Computed properties of Hf3Zr5C2N6 (Pm)

This crystal was derived from Hf4CN3 (R-3m) by replacing 62.5% of the Hf by Zr in an ordered pattern.

Method
VASP relaxed the cell in r2SCAN, with PBE PAW potentials (C, N, Zr_sv, Hf_pv), a 520 eV cutoff, Gaussian smearing of 0.1 eV. A copy was also relaxed with the machine-learned potential PET-OMAD-S.

Computing times, on virtual CPUs of a shared Intel Xeon server
Method | k-points | One run
r2SCAN (VASP) | 9×6×3 | 2.9 min on 8 CPUs
revTPSS (VASP) | 9×6×3 | 6.7 min on 4 CPUs
PET-OMAD-S | n/a | under 1 s on 1 CPU
One run is the wall time to compute the 16-atom cell from scratch, at fixed geometry with those k-points, plus any analysis of its bands, orbitals and charges, which differs between methods.

The formation energy's elemental references include diamond-cubic C. The density of states is a broadened average over interpolated bands, and can be 20% or more from the value at the Fermi level itself.

Structure
The crystal is monoclinic (Pm). Its primitive cell in fractional coordinates:
a, b, c = 3.249, 5.628, 10.764 Å; α, β, γ = 79.93°, 90°, 90°
C 0 0.997 0.0015
C 0.5 0.5016 0.0029
N 0 0.2466 0.255
N 0.5 0.7496 0.2556
N 0 0.5002 0.4997
N 0.5 0 0.4993
N 0.5 0.2468 0.7418
N 0 0.7584 0.7438
Zr 0.5 0.3745 0.3778
Zr 0.5 0.6256 0.622
Zr 0.5 0.8745 0.8762
Zr 0 0.375 0.876
Zr 0.5 0.1256 0.1244
Hf 0 0.8733 0.3774
Hf 0 0.1262 0.6228
Hf 0 0.6251 0.1238

Stability
At 0 K, PET-OMAD-S finds no imaginary vibration in a supercell of 32 atoms. Its r2SCAN energy of mixing from Hf4CN3 and Zr4CN3 in the R-3m structure is +5 meV/atom.

Properties
Formation energy (eV/atom): r2SCAN gives −1.797, PET-OMAD-S gives −1.745
Volume per atom (Å³): r2SCAN gives 12.11, PET-OMAD-S gives 11.86
Bulk modulus (GPa): PET-OMAD-S gives 237
Density of states within 0.4 eV of E_F (states/eV per atom): r2SCAN gives 0.27

It has no band gap in r2SCAN, and the states at the Fermi level are mainly Zr d and Hf d.